Tetragonal Ba3Sr3Sn2S2 from first principles

Ba3Sr3Sn2S2 was built from Ba3Sr3Pb2O2 (P-4m2; itself made from Ba3PbO by substitution) by replacing O by S, then replacing Pb by Sn.

PBE: plane-wave DFT (GPAW), gave the structure
PBE0: hybrid DFT (VASP), at the PBE geometry
PET-OMat-S: machine-learned potential, relaxed for itself
PBEsol: plane-wave DFT (VASP), relaxed for itself

Computing times, on virtual CPUs of a shared server
Method | k-points | One run
PBE (GPAW) | 4×4×2 | 2 min on 4 CPUs
PBEsol (VASP) | 4×4×2 | not given
LAK (VASP) | 4×4×2 | not given
PBE0 (VASP) | 3×3×1 | not given
PET-OMat-S | n/a | under 1 s on 1 CPU
One run is the wall time to compute the 10-atom cell from scratch, at fixed geometry with those k-points, plus any analysis of its bands, orbitals and charges, which differs between methods.

A machine-learned potential finds that this structure, once disturbed, distorts and gains at least 141 meV per atom. The formation energy's elemental references include the S8 molecule.

Method | Band gap (eV) | Formation energy (eV/atom) | Volume per atom (Å³)
PBE | 0.00 | −1.033 | 40.08
PBE0 | 0.86 | n/a | n/a
PET-OMat-S | n/a | −1.028 | 40.31
PBEsol | 0.00 | −1.045 | 38.42

It has no band gap in PBE.

At 0 K, PET-OMat-S finds it unstable, with imaginary vibration at the zone centre (down to 26i cm⁻¹).

Tetragonal, P-4m2 (No. 115), with a = 5.859 Å, c = 11.677 Å
S 2f (1/2, 1/2, 0.2584)
Sr 2g (1/2, 0, 0.2623), 1c (1/2, 1/2, 1/2)
Ba 2g (0, 1/2, 0.2482), 1b (1/2, 1/2, 0)
Sn 1a (0, 0, 0), 1d (0, 0, 1/2)